Magnetic moments of Nb6CrAs4 (C2/m)

The starting structure is that of Nb7As4 (C2/m), with the Nb on one of its sites replaced by Cr.

Method
VASP relaxed the atoms and the lattice in PBE, with PBE PAW potentials (Cr_pv, As, Nb_pv), a 520 eV cutoff, Gaussian smearing of 0.1 eV and 8×8×2 k-points along the computed cell's own vectors. The spins are collinear and spin–orbit coupling is left out, so no moment has an orbital part. An atom's moment is the part within a sphere round it, so the atoms' moments needn't add up to the cell's. In a test, such moments on V to Ni lay typically 0.2 to 0.4 μB from measured ordered moments. In a test, a search of spin orders like the one below ended with antiparallel spins for three in four known antiferromagnets, and with parallel ones for seven in eight ferromagnets.

Computing times, on virtual CPUs of a shared server
Method | k-points | Work | Runs | Total CPU time
PBE (VASP) | 8×8×2 | 1 cell of 22 atoms, relaxed | 5 | 11 h
A total includes any relaxation, mostly from another method's geometry, and further runs for band edges, spin states, other properties or references, whose cells and meshes can differ.

The PBE formation energy is against the pure elements, each relaxed by the same method, and has no fitted corrections. In a test on known compounds, such values lay typically 0.05 eV per atom from measured enthalpies, and over 0.18 in one case of ten. It doesn't show whether the crystal is stable against other compounds.

Structure
The crystal is monoclinic (C2/m). Its 22-atom cell in fractional coordinates:
a, b, c = 3.526, 7.871, 14.318 Å; α, β, γ = 103.98°, 90°, 102.94°
Cr 0.4314 0.8628 0.8234
Cr 0.5686 0.1372 0.1766
As 0.1662 0.3324 0.1123
As 0.8338 0.6676 0.8877
As 0.368 0.736 0.5959
As 0.632 0.264 0.4041
As 0.3721 0.7441 0.331
As 0.6279 0.2559 0.669
As 0.0578 0.1156 0.8479
As 0.9422 0.8844 0.1521
Nb 0 0 0
Nb 0.5 0 0.5
Nb 0.1948 0.3896 0.3077
Nb 0.8052 0.6104 0.6923
Nb 0.2111 0.4222 0.8031
Nb 0.7889 0.5778 0.1969
Nb 0.3335 0.667 0.0288
Nb 0.6665 0.333 0.9712
Nb 0.9984 0.9967 0.6626
Nb 0.0016 0.0033 0.3374
Nb 0.1773 0.3545 0.5483
Nb 0.8227 0.6455 0.4517

Spin moments in μB, in the same order of atoms:
PBE: 2.55 2.55 −0.02 −0.02 0.00 0.00 0.00 0.00 −0.03 −0.03 −0.14 0.06 −0.16 −0.16 −0.02 −0.02 0.01 0.01 −0.14 −0.14 0.04 0.04

Results
Property | Method and value
Net spin moment of the 22-atom cell | PBE gives 4.46 μB
Formation energy | PBE gives −0.442 eV/atom
Volume | PBE gives 17.05 Å³ per atom

In PBE the state given has parallel spins, and no gap or one of under 0.1 eV. Its spins started with sizes of 3 μB on Cr. The crystal was first relaxed from a start with parallel spins, and one other pattern of signs was then tried at that geometry. The first state is the one given. The other had antiparallel spins that cancel, and lay 43 meV per atom of Cr above it. An order that wasn't tried may lie lower. The relaxation kept the symmetry of the atoms and their starting spins. Any distortions of under 0.02 Å were then averaged out.